Relaxed structures: Ga3Al3As2Sb4

In Ga3Al3As2Sb4, one Sb atom in 8 (site 2 of 4) was replaced by Si or Sn. All runs used one cell of 24 atoms, in which the atoms and the lattice relaxed.

Ga3Al3As2Sb4 (P1), relaxed in r2SCAN (VASP):
24
Lattice="-4.2248 -6.9697 0.0007 -4.2252 6.9699 0.0003 2.1138 -0.0043 -10.9629" pbc="T T T"
Sb -4.225 -2.624 -9.751
Sb 0 -2.624 -9.751
Al -4.224 0.063 -9.628
Al 0.001 0.063 -9.629
As -2.111 -6.106 -8.546
Ga -2.113 -3.623 -8.517
As -2.111 0.864 -8.546
Ga -2.113 3.347 -8.517
Al -6.335 0.07 -6.218
Al -2.11 0.07 -6.219
Sb -2.11 -2.596 -6.076
Sb -2.11 4.374 -6.076
Sb -4.223 0.894 -4.872
Sb 0.002 0.894 -4.872
Ga -4.222 -3.43 -4.751
Ga -4.222 3.54 -4.751
As -4.226 -2.622 -2.423
Ga -4.227 -0.141 -2.437
Ga -0.002 -0.141 -2.438
As -4.226 4.348 -2.423
Al -2.113 -3.421 -1.34
Al -2.113 3.549 -1.34
Sb -6.339 0.863 -1.211
Sb -2.114 0.863 -1.211

Ga3Al3As2Sb4 (P1), relaxed in PBEsol (GPAW):
24
Lattice="-4.2181 -6.9479 0.0005 -4.218 6.9478 0.0006 2.1105 -0.0047 -10.9341" pbc="T T T"
Sb -4.217 -2.616 -9.725
Sb 0.001 -2.616 -9.726
Al -4.216 0.059 -9.607
Al 0.002 0.059 -9.608
As -2.107 -6.089 -8.527
Ga -2.108 -3.604 -8.496
As -2.107 0.858 -8.527
Ga -2.108 3.344 -8.496
Al -6.325 0.068 -6.197
Al -2.107 0.068 -6.198
Sb -2.109 -2.588 -6.062
Sb -2.109 4.36 -6.062
Sb -4.216 0.888 -4.858
Sb 0.002 0.888 -4.859
Ga -4.218 -3.423 -4.747
Ga -4.218 3.525 -4.747
As -4.219 -2.616 -2.412
Ga -4.218 -0.132 -2.427
Ga 0 -0.132 -2.428
As -4.219 4.332 -2.412
Al -2.11 -3.412 -1.33
Al -2.11 3.535 -1.33
Sb -6.327 0.861 -1.206
Sb -2.109 0.861 -1.206

Si substituting for Sb (site 2 of 4) in Ga3Al3As2Sb4 (P1), 1 in 8, relaxed in r2SCAN (VASP):
24
Lattice="-4.1534 -6.9461 0.0003 -4.153 6.9458 -0.0004 2.0765 -0.0039 -10.93" pbc="T T T"
Sb -4.151 -2.602 -9.735
Sb 0.001 -2.604 -9.733
Al -4.146 0.082 -9.609
Al -0.006 0.073 -9.578
As -2.067 -6.083 -8.48
Ga -2.076 -3.611 -8.474
As -2.084 0.866 -8.468
Ga -2.073 3.338 -8.474
Al -6.087 0.105 -6.129
Al -2.221 0.102 -6.123
Sb -2.102 4.375 -6.051
Sb -2.054 -2.574 -6.05
Sb -0.001 0.869 -4.855
Si -4.154 0.895 -4.837
Ga -4.156 -3.457 -4.724
Ga -4.154 3.304 -4.723
Ga -4.149 -0.068 -2.633
As -4.153 4.321 -2.459
As -4.155 -2.559 -2.443
Ga -0.002 -0.15 -2.435
Al -2.086 -3.403 -1.356
Al -2.07 3.539 -1.354
Sb -6.202 0.865 -1.229
Sb -2.104 0.86 -1.209

Si substituting for Sb (site 2 of 4) in Ga3Al3As2Sb4 (P1), 1 in 8, relaxed in PBEsol (GPAW):
24
Lattice="-4.1443 -6.9329 0.0009 -4.1439 6.9326 -0.0002 2.0729 -0.0036 -10.9131" pbc="T T T"
Sb -4.144 -2.593 -9.719
Sb -0.001 -2.6 -9.718
Al -4.136 0.08 -9.601
Al -0.004 0.067 -9.574
As -2.064 -6.072 -8.471
Ga -2.075 -3.596 -8.458
As -2.076 0.863 -8.459
Ga -2.069 3.339 -8.458
Al -6.072 0.102 -6.121
Al -2.213 0.099 -6.115
Sb -2.046 -2.566 -6.041
Sb -2.099 4.37 -6.042
Sb 0.001 0.864 -4.852
Si -4.143 0.89 -4.831
Ga -4.145 -3.454 -4.723
Ga -4.144 3.305 -4.718
Ga -4.14 -0.072 -2.619
As -4.144 4.318 -2.45
As -4.146 -2.561 -2.432
Ga -0.003 -0.136 -2.43
Al -2.078 -3.402 -1.344
Al -2.068 3.527 -1.342
Sb -6.185 0.863 -1.226
Sb -2.102 0.859 -1.206

Sn substituting for Sb (site 2 of 4) in Ga3Al3As2Sb4 (P1), 1 in 8, relaxed in r2SCAN (VASP):
24
Lattice="-4.1801 -6.9896 -0.002 -4.179 6.9889 0.0032 2.0914 -0.0084 -11.0448" pbc="T T T"
Sb -4.179 -2.629 -9.83
Sb 0.001 -2.633 -9.832
Al -4.184 0.063 -9.701
Al 0.006 0.058 -9.72
As -2.099 -6.119 -8.614
Ga -2.091 -3.634 -8.572
As -2.078 0.866 -8.621
Ga -2.087 3.352 -8.571
Al -6.242 0.059 -6.301
Al -2.113 0.061 -6.306
Sb -2.07 -2.603 -6.128
Sb -2.108 4.385 -6.128
Sn -4.177 0.893 -4.868
Sb 0.002 0.901 -4.894
Ga -4.18 -3.435 -4.775
Ga -4.178 3.499 -4.743
Ga -4.179 -0.16 -2.499
As -4.181 -2.647 -2.435
Ga 0.002 -0.113 -2.443
As -4.181 4.392 -2.445
Al -2.082 -3.437 -1.345
Al -2.1 3.555 -1.342
Sb -6.248 0.863 -1.201
Sb -2.11 0.866 -1.212

Sn substituting for Sb (site 2 of 4) in Ga3Al3As2Sb4 (P1), 1 in 8, relaxed in PBEsol (GPAW):
24
Lattice="-4.1694 -6.9719 -0.0018 -4.1678 6.9709 0.003 2.0859 -0.0082 -11.0234" pbc="T T T"
Sb -4.168 -2.62 -9.813
Sb 0 -2.626 -9.814
Al -4.172 0.059 -9.686
Al 0.009 0.052 -9.71
As -2.093 -6.103 -8.601
Ga -2.086 -3.616 -8.554
As -2.07 0.864 -8.609
Ga -2.081 3.352 -8.555
Al -6.225 0.056 -6.286
Al -2.108 0.061 -6.291
Sb -2.063 -2.593 -6.12
Sb -2.106 4.375 -6.119
Sn -4.166 0.888 -4.852
Sb 0.003 0.897 -4.885
Ga -4.169 -3.429 -4.776
Ga -4.168 3.483 -4.738
Ga -4.171 -0.159 -2.491
As -4.17 -2.648 -2.427
Ga 0.002 -0.099 -2.435
As -4.169 4.386 -2.437
Al -2.073 -3.432 -1.335
Al -2.097 3.542 -1.332
Sb -6.229 0.862 -1.194
Sb -2.108 0.866 -1.209
